Computed properties of Cs4GaI5 (I4)

Cs4GaI5 was derived from Rb4GaI5 (I4) by replacing Rb by Cs.

We optimised the atoms and lattice with plane-wave r2SCAN in our DFT code, keeping the symmetry. We then ran the hybrid HSE06 (our DFT code) and the hybrid RS-DDH+SOC (our DFT code) on the result. For comparison we relaxed it with PBEsol (our DFT code).

Computing times, on virtual CPUs of a shared Intel Xeon server
Method | k-points | One run
r2SCAN (our DFT code) | 4×4×4 | 2.3 min on 1 CPU
PBEsol (our DFT code) | 4×4×4 | 87 s on 1 CPU
SCAN (VASP) | 4×4×4 | not given
HSE06 (our DFT code) | 3×3×3 | 1.8 min on 2 CPUs
RS-DDH+SOC (our DFT code) | 2×2×2 | 7.3 min on 4 CPUs
One run is the wall time to compute the 10-atom cell from scratch, at fixed geometry with those k-points, plus any analysis of its bands, orbitals and charges, which differs between methods. One run of RS-DDH+SOC (our DFT code) leaves out the run for its permittivity. Semilocal runs correct the energies, forces and stresses of HSE06 (our DFT code) for a coarse k-mesh, and a single run's time leaves them out.

The formation energy's elemental references include the I2 molecule. RS-DDH is a range-separated dielectric-dependent hybrid on PBE, with a quarter of exact exchange within the Thomas-Fermi range and a share 1/ε∞ beyond it. By the cell's electronic permittivity in r2SCAN, 1/ε∞ is 33.4%. The HSE06 k-mesh is coarse, which can put its gap about 0.05 eV off.

The crystal is tetragonal (I4). Its primitive cell in fractional coordinates:
a, b, c = 9.273, 9.273, 9.273 Å; α, β, γ = 100°, 100°, 130.76°
Ga 0.5171 0.5171 0
Cs 0.0989 0.3041 0.3922
Cs 0.7067 0.0989 0.7948
Cs 0.9119 0.7067 0.6078
Cs 0.3041 0.9119 0.2052
I 0.8998 0.8998 0
I 0.5981 0.784 0.3719
I 0.2262 0.5981 0.8141
I 0.4121 0.2262 0.6281
I 0.784 0.4121 0.1859

Cs has 6 I at 3.82 to 3.97 Å; Ga has 5 I at 2.96 to 3.51 Å.

Band gap (eV): r2SCAN gives 3.75, HSE06 gives 4.19, PBEsol gives 3.23, RS-DDH+SOC gives 5.27
Formation energy (eV/atom): r2SCAN gives −1.582, PBEsol gives −1.430
Volume per atom (Å³): r2SCAN gives 54.90, PBEsol gives 51.40
Bulk modulus (GPa): PBEsol gives 10
Mean electronic permittivity: r2SCAN gives 2.99, PBEsol gives 3.33
Shear modulus (GPa): PBEsol gives 5
Debye temperature from elasticity (K): PBEsol gives 95

In r2SCAN the gap is nearly direct; the valence edge is mainly I p and Ga s.

At 0 K, r2SCAN finds a vibration that is very soft or unstable.